Crystal record: MgRhZn (Imma)

MgRhZn was derived from MgAgZn (Imma) by replacing Ag by Rh.

r2SCAN: meta-GGA DFT (our DFT code), gave the structure
HSE06: hybrid DFT (our DFT code), relaxed for itself

Computing times, on virtual CPUs of a shared AMD EPYC server
Method | k-points | One run
r2SCAN (our DFT code) | 10×10×10 | 75 s on 1 CPU
SCAN (VASP) | 10×10×10 | not given
mBEEF (VASP) | 10×10×10 | not given
HSE06 (our DFT code) | 8×8×8 | 56 s on 6 CPUs
PBEsol+DMFT (w2dynamics) | 8×8×8 | not given
One run is the wall time to compute the 6-atom cell from scratch, at fixed geometry with those k-points, plus any analysis of its bands, orbitals and charges, which differs between methods. DMFT's k-points and times are for primitive cells, which can have fewer atoms, and one run covers its bands and all the iterations of its loop.

The plasma energy is the unscreened one, from the bands' slopes on the Fermi surface, which was sampled on a fine grid of its own, and not on the k-mesh. It is not the plasmon's energy, which is shifted by transitions between bands. Among metals that have been measured, Drude fits to optical data mostly come within 10% of such values for simple and noble metals. They are up to about 40% lower for transition metals and their compounds, and lower still for strongly correlated ones. The mean over directions is a root mean square. The resistivity is only the part that phonons cause in a perfect, ordered crystal, by the Boltzmann equation with harmonic phonons and no thermal expansion. In tests, half of 74 compounds measured 1.1 to 2 times r2SCAN's value, or 1.2 to 2.1 times PBEsol's, in part from their defects. A quarter measured more, carbides often several times as much, and a few about a third less than was computed. The mean over directions is the inverse of the mean conductivity, and is near a polycrystal's value. HSE06 tends to make a metal's bands too wide and its moments too large, so a GGA is often nearer to measurement.

Property | Method and value
Formation energy (eV/atom) | r2SCAN gives −0.437, HSE06 gives −0.506
Volume per atom (Å³) | r2SCAN gives 15.60, HSE06 gives 15.77
Resistivity from phonons at 300 K (mean over directions), in μΩ cm | r2SCAN gives 9.80
Drude plasma energy (mean over directions), in eV | r2SCAN gives 5.39

It has no band gap in r2SCAN. It has none in HSE06 either. Dynamical mean-field theory (PBEsol+DMFT in w2dynamics; U = 4.5 eV and J = 0.67 eV on Rh d) describes the paramagnet at 600 K. Such results depend on U and J. The paramagnet is a Fermi liquid. It has a mass enhancement of 1.1 and no large unscreened d moment.

At 0 K, r2SCAN finds no imaginary vibration in a supercell of 48 atoms.

data_MgRhZn
_symmetry_space_group_name_H-M 'Imma'
_symmetry_Int_Tables_number 74
_cell_length_a 4.914
_cell_length_b 5.622
_cell_length_c 6.775
_cell_angle_alpha 90
_cell_angle_beta 90
_cell_angle_gamma 90
loop_
_atom_site_label
_atom_site_fract_x
_atom_site_fract_y
_atom_site_fract_z
Mg1 0 0.25 0.3635
Zn1 0.25 0.25 0.75
Rh1 0 0 0